TlRbClBr (Pmmm)

TlRbClBr was built from CsRbClBr (Pmmm; itself made from CsCl by substitution) by replacing Cs by Tl.

Method
Structure relaxed by PBEsol in the program Quantum ESPRESSO. Also run on that structure: the hybrid HSE06@PBE (GPAW). Relaxed separately: the machine-learned potential PET-OMat-S.

Computing times, on virtual CPUs of a shared server
Method | k-points | One run
PBEsol (Quantum ESPRESSO) | 7×5×5 | 2.1 min on 1 CPU
r2SCAN (VASP) | 7×5×5 | not given
HSE06@PBE (GPAW) | 4×3×3 | not given
PET-OMat-S | n/a | 1.1 s on 1 CPU
One run is the wall time to compute the 4-atom cell from scratch, at fixed geometry with those k-points, plus any analysis of its bands, orbitals and charges, which differs between methods.

A machine-learned potential finds that this structure, once disturbed, distorts and gains at least 60 meV per atom. The HSE06@PBE k-mesh misses a band edge, which was reached by a step of 0.63 eV along the PBEsol bands. Spin-orbit coupling is left out of the properties listed below, though the crystal holds Tl. The formation energy's elemental references include the Br2 molecule.

Structure
data_TlRbClBr
_symmetry_space_group_name_H-M 'Pmmm'
_symmetry_Int_Tables_number 47
_cell_length_a 3.908
_cell_length_b 5.431
_cell_length_c 5.608
_cell_angle_alpha 90
_cell_angle_beta 90
_cell_angle_gamma 90
loop_
_atom_site_label
_atom_site_fract_x
_atom_site_fract_y
_atom_site_fract_z
Cl1 0.5 0 0.5
Br1 0.5 0.5 0
Rb1 0 0.5 0.5
Tl1 0 0 0

Stability
At 0 K, PET-OMat-S finds it unstable, with imaginary vibration at the zone centre (down to 41i cm⁻¹).

Properties
Band gap (eV): PBEsol gives 1.85, HSE06@PBE gives 2.61
Formation energy (eV/atom): PBEsol gives −1.409, PET-OMat-S gives −1.478
Volume per atom (Å³): PBEsol gives 29.76, PET-OMat-S gives 33.00
Bulk modulus (GPa): PET-OMat-S gives 17
Harmonic-mean electron mass (m_e): PBEsol gives 0.251
Harmonic-mean hole mass (m_e): PBEsol gives 0.39

In PBEsol the gap is indirect; the valence edge is mainly Br p and Tl s; the conduction edge is mainly Tl p.